Relaxed structures: ZnO

The crystal structure of ZnO was changed from zinc blende to P63/mmc, wurtzite or P42/mnm. The composition was held, and the atoms and the lattice relaxed within each structure's symmetry.

ZnO (F-43m), relaxed in PBE+D3(BJ) (our DFT code):
{"group": "F-43m", "cell": {"a": 4.584}, "sites": [["O", "4d", 0.25, 0.25, 0.75], ["Zn", "4a", 0, 0, 0]]}

ZnO (F-43m), relaxed in LDA+U (VASP):
{"group": "F-43m", "cell": {"a": 4.412}, "sites": [["O", "4d", 0.25, 0.25, 0.75], ["Zn", "4a", 0, 0, 0]]}

ZnO (F-43m), relaxed in vdW-DF-cx (SIESTA):
{"group": "F-43m", "cell": {"a": 4.587}, "sites": [["O", "4d", 0.25, 0.25, 0.75], ["Zn", "4a", 0, 0, 0]]}

ZnO (P63/mmc), unstable to distortion according to a learned potential, relaxed in PBE+D3(BJ) (our DFT code):
{"group": "P6_3/mmc", "cell": {"a": 3.266, "c": 6.162}, "sites": [["O", "2c", "1/3", "2/3", 0.25], ["Zn", "2b", 0, 0, 0.25]]}

ZnO (P63/mmc), unstable to distortion according to a learned potential, relaxed in r2SCAN+rVV10 (our DFT code):
{"group": "P6_3/mmc", "cell": {"a": 3.238, "c": 5.963}, "sites": [["O", "2c", "1/3", "2/3", 0.25], ["Zn", "2b", 0, 0, 0.25]]}

ZnO (P63/mmc), unstable to distortion according to a learned potential, relaxed in vdW-DF-cx (SIESTA):
{"group": "P6_3/mmc", "cell": {"a": 3.28, "c": 5.952}, "sites": [["O", "2c", "1/3", "2/3", 0.25], ["Zn", "2b", 0, 0, 0.25]]}

ZnO (P63mc), relaxed in PBE+D3(BJ) (our DFT code):
{"group": "P6_3mc", "cell": {"a": 3.255, "c": 5.257}, "sites": [["O", "2b", "1/3", "2/3", 0.3796], ["Zn", "2b", "1/3", "2/3", 0.0007]]}

ZnO (P63mc), relaxed in vdW-DF-cx (SIESTA):
{"group": "P6_3mc", "cell": {"a": 3.26, "c": 5.246}, "sites": [["O", "2b", "1/3", "2/3", 0.3802], ["Zn", "2b", "1/3", "2/3", 0.0001]]}

ZnO (P42/mnm), relaxed in PBE+D3(BJ) (our DFT code):
{"group": "P4_2/mnm", "cell": {"a": 5.551, "c": 3.273}, "sites": [["O", "4f", 0.1823, 0.8177, 0.5], ["Zn", "4g", 0.1823, 0.1823, 0.5]]}

ZnO (P42/mnm), relaxed in LDA+U (VASP):
{"group": "P4_2/mnm", "cell": {"a": 5.347, "c": 3.145}, "sites": [["O", "4f", 0.1835, 0.8165, 0.5], ["Zn", "4g", 0.1802, 0.1802, 0.5]]}

ZnO (P42/mnm), relaxed in r2SCAN+rVV10 (our DFT code):
{"group": "P4_2/mnm", "cell": {"a": 5.486, "c": 3.25}, "sites": [["O", "4f", 0.1828, 0.8172, 0.5], ["Zn", "4g", 0.1824, 0.1824, 0.5]]}

ZnO (P42/mnm), relaxed in vdW-DF-cx (SIESTA):
{"group": "P4_2/mnm", "cell": {"a": 5.536, "c": 3.296}, "sites": [["O", "4f", 0.1817, 0.8183, 0.5], ["Zn", "4g", 0.1842, 0.1842, 0.5]]}
